Relaxed structures: CSi2

Films of CSi2 with (10-10) faces were cut to different thicknesses. Each has the bulk's composition, and bare surfaces. The in-plane lattice was held at the bulk's, and all atoms relaxed.

The (10-10) surface of CSi2 (P-3m1), 5.5 Å film, relaxed in PBEsol (VASP):
12
Lattice="3.1976 0 0 0 8.6419 0 0 0 17.615" pbc="T T F"
Si 0 7.862 6.019
C 0 6.192 6.749
Si 1.599 5.619 7.447
Si 1.599 3.278 7.908
Si 0 0.485 8.048
C 0 2.35 8.2
C 1.599 6.292 9.415
Si 1.599 8.157 9.567
Si 0 5.364 9.707
Si 0 3.022 10.168
C 1.599 2.45 10.866
Si 1.599 0.78 11.596

The (10-10) surface of CSi2 (P-3m1), 8.3 Å film, relaxed in PBEsol (VASP):
18
Lattice="3.1976 0 0 0 8.6419 0 0 0 20.384" pbc="T T F"
Si 0 7.813 5.834
C 0 6.282 6.82
Si 1.599 5.688 7.52
Si 0 0.515 7.842
Si 1.599 3.336 7.896
C 0 2.405 8.221
Si 1.599 8.095 9.198
C 1.599 6.231 9.373
Si 0 3.081 10.142
Si 0 5.561 10.242
C 1.599 2.411 11.011
Si 1.599 0.547 11.186
C 0 6.237 12.163
Si 1.599 5.306 12.488
Si 0 8.127 12.542
Si 1.599 2.954 12.864
C 0 2.36 13.564
Si 0 0.829 14.55

The (10-10) surface of CSi2 (P-3m1), 11.1 Å film, relaxed in PBEsol (VASP):
24
Lattice="3.1976 0 0 0 8.6419 0 0 0 23.1531" pbc="T T F"
Si 0 7.772 5.716
C 0 6.296 6.78
Si 1.599 5.697 7.485
Si 0 0.557 7.695
Si 1.599 3.351 7.903
C 0 2.425 8.261
Si 1.599 8.108 9.044
C 1.599 6.24 9.348
Si 0 3.137 10.153
Si 0 5.599 10.203
Si 1.599 0.607 11.001
C 1.599 2.495 11.097
C 0 6.147 12.056
Si 0 8.034 12.152
Si 1.599 3.043 12.95
Si 1.599 5.505 13
C 0 2.402 13.805
Si 0 0.534 14.109
C 1.599 6.216 14.893
Si 0 5.291 15.25
Si 1.599 8.085 15.458
Si 0 2.945 15.668
C 1.599 2.346 16.373
Si 1.599 0.87 17.437
